Trigonal HfTa2Si2C5 from first principles

HfTa2Si2C5 was derived from HfNb2Si2C5 (R3m; itself made from SiC by substitution) by replacing Nb by Ta.

Method
Structure relaxed by r2SCAN in the program VASP. Relaxed separately: PBEsol (VASP), the machine-learned potential PET-OMAD-S and optPBE-vdW (VASP).

Computing times, on virtual CPUs of a shared Intel Xeon server
Method | k-points | One run
r2SCAN (VASP) | 10×10×10 | 2.9 min on 4 CPUs
PBEsol (VASP) | 10×10×10 | 4.4 min on 1 CPU
optPBE-vdW (VASP) | 10×10×10 | 2.3 min on 4 CPUs
PET-OMAD-S | n/a | under 1 s on 1 CPU
One run is the wall time to compute the 10-atom cell from scratch, at fixed geometry with those k-points, plus any analysis of its bands, orbitals and charges, which differs between methods.

The formation energy's elemental references include diamond-cubic C. optPBE-vdW is a nonlocal van der Waals functional whose exchange was fitted to molecular dimers. The density of states is a broadened average over interpolated bands, and can be 20% or more from the value at the Fermi level itself. A review of the runs doubts the density of states, as the average over energy may be far from the value at the Fermi level itself, and can even change the other way.

Structure
Trigonal, R3m (No. 160, hexagonal axes), with a = 3.288 Å, c = 41.634 Å
C 3a (0, 0, 0.1311), 3a (0, 0, 0.4049), 3a (0, 0, 0.5933), 3a (0, 0, 0.8684), 3a (0, 0, 0.0013)
Si 3a (0, 0, 0.0847), 3a (0, 0, 0.5490)
Ta 3a (0, 0, 0.3524), 3a (0, 0, 0.8172)
Hf 3a (0, 0, 0.9477)

Properties
Method | Formation energy (eV/atom) | Volume per atom (Å³) | Bulk modulus (GPa) | Density of states at E_F (states/eV per atom)
r2SCAN | −0.101 | 12.99 | n/a | 0.30
PBEsol | 0.035 | 12.85 | n/a | 0.32
PET-OMAD-S | 0.022 | 12.88 | 192 | n/a
optPBE-vdW | −0.047 | 13.27 | n/a | 0.33

It has no band gap in r2SCAN.

Stability
At 0 K, PET-OMAD-S finds no imaginary vibration in a supercell of 40 atoms.